Orthorhombic IrCu3Al5 from first principles

The starting structure is that of Al2Cu (I4/mmm), with 1/6 of the Al replaced by Ir in one ordered arrangement.

How was it computed?
PBEsol: plane-wave DFT (GPAW), gave the structure
PET-OMat-S: machine-learned potential, relaxed for itself

Computing times, on virtual CPUs of a shared server
Method | k-points | One run
PBEsol (GPAW) | 11×11×11 | 6.4 min on 8 CPUs
PET-OMat-S | n/a | under 1 s on 1 CPU
One run is the wall time to compute the 9-atom cell from scratch, at fixed geometry with those k-points, plus any analysis of its bands, orbitals and charges, which differs between methods.

The density of states is a broadened average over interpolated bands, and can be 20% or more from the value at the Fermi level itself. A review of the runs doubts the density of states, as the k-mesh, or the interpolation on it, may be too coarse.

What does the calculation predict?
Property | PBEsol | PET-OMat-S
Formation energy (eV/atom) | −0.210 | −0.236
Volume per atom (Å³) | 14.50 | 14.83
Bulk modulus (GPa) | n/a | 110
Density of states at E_F (states/eV per atom) | 0.35 | n/a

It has no band gap in PBEsol.

What is known of its stability?
At 0 K, PET-OMat-S finds no imaginary vibration in a supercell of 36 atoms.

Where are the atoms?
The crystal is orthorhombic (Imm2). Its primitive cell in POSCAR format:
IrCu3Al5
1.0
6.6209 -3.4606 0.6521
6.6209 3.4606 0.6521
-0.9087 0 2.7585
Al Cu Ir
5 3 1
Direct
0.8573 0.8052 0.3312
0.1674 0.8326 0
0.1948 0.1427 0.6688
0.4771 0.2236 0.3503
0.7764 0.5229 0.6497
0.8626 0.1374 0.5
0.1404 0.5012 0.8208
0.4988 0.8596 0.1792
0.5252 0.4748 0